EuAl2GaSi (I4mm)

EuAl2GaSi was built from BaGa3Si (I4mm) by replacing 66.7% of the Ga by Al in an ordered pattern, then replacing Ba by Eu.

How was it computed?
Our DFT code relaxed the cell in PBEsol, with our DFT code's soft PAW datasets, plane waves to 420 eV, Gaussian smearing of 0.1 eV. A copy was also relaxed with the hybrid HSE06 (our DFT code) and LDA+U (VASP; U = 6 eV on Eu f).

Computing times, on virtual CPUs of a shared AMD EPYC server
Method | k-points | One run
PBEsol (our DFT code) | 9×9×9 | 56 s on 1 CPU
LDA+U (VASP) | 9×9×9 | not given
r2SCAN+SOC (VASP) | 9×9×9 | not given
r2SCAN (VASP) | 9×9×9 | not given
HSE06 (our DFT code) | 7×7×7 | 71 s on 6 CPUs
One run is the wall time to compute the 5-atom cell from scratch, at fixed geometry with those k-points, plus any analysis of its bands, orbitals and charges, which differs between methods.

PBEsol: Without U the 4f levels lie too near the Fermi level. HSE06: An open 4f shell can settle in one of several states, which need not be the lowest. LDA+U: An open 4f shell can settle in one of several states. HSE06 tends to make a metal's bands too wide and its moments too large, so a GGA is often nearer to measurement. Bulk EuAl2GaSi was computed with parallel spins. At its relaxed geometry under PBEsol, the lower of two antiparallel starts ends within 15 meV per magnetic atom, so the true order is left open.

Where are the atoms?
data_EuAl2GaSi
_symmetry_space_group_name_H-M 'I4mm'
_symmetry_Int_Tables_number 107
_cell_length_a 4.148
_cell_length_b 4.148
_cell_length_c 10.972
_cell_angle_alpha 90
_cell_angle_beta 90
_cell_angle_gamma 90
loop_
_atom_site_label
_atom_site_fract_x
_atom_site_fract_y
_atom_site_fract_z
Si1 0 0 0.39
Ga1 0 0 0.6135
Al1 0 0.5 0.252
Eu1 0 0 0.9987

What does the calculation predict?
Method | Formation energy (eV/atom) | Spin moment per atom (μB) | Volume per atom (Å³) | Bulk modulus (GPa)
PBEsol | −0.422 | 1.37 | 18.88 | 73
HSE06 | −0.362 | 1.42 | 19.94 | 63
LDA+U | n/a | 1.42 | 18.89 | n/a

It has no band gap in PBEsol. It has none in HSE06 either. The machine-learned potential PET-OMat-S has no result, as it relaxes the parent to another structure.

What is known of its stability?
At 0 K, PBEsol finds no imaginary vibration at the zone centre.